Relaxed structures: CeO2

In CeO2, a fraction x of the Ce atoms was replaced by Hf. Every composition used one cell of 12 atoms with 4 of these sites, and the atoms and the lattice relaxed.

Ce3HfO8 (Pm-3m), unstable to distortion according to a learned potential, relaxed in PBE (VASP):
{"group": "Pm-3m", "cell": {"a": 5.367}, "sites": [["Ce", "3c", 0, 0.5, 0.5], ["Hf", "1a", 0, 0, 0], ["O", "8g", 0.2419, 0.2419, 0.2419]]}

CeHfO4 (P4/mmm), relaxed in PBE (VASP):
{"group": "P4/mmm", "cell": {"a": 3.716, "c": 5.297}, "sites": [["Ce", "1d", 0.5, 0.5, 0.5], ["Hf", "1a", 0, 0, 0], ["O", "4i", 0, 0.5, 0.2344]]}

CeHf3O8 (Pm-3m), unstable to distortion according to a learned potential, relaxed in PBE (VASP):
{"group": "Pm-3m", "cell": {"a": 5.171}, "sites": [["Ce", "1b", 0.5, 0.5, 0.5], ["Hf", "3d", 0, 0, 0.5], ["O", "8g", 0.2425, 0.2425, 0.2425]]}
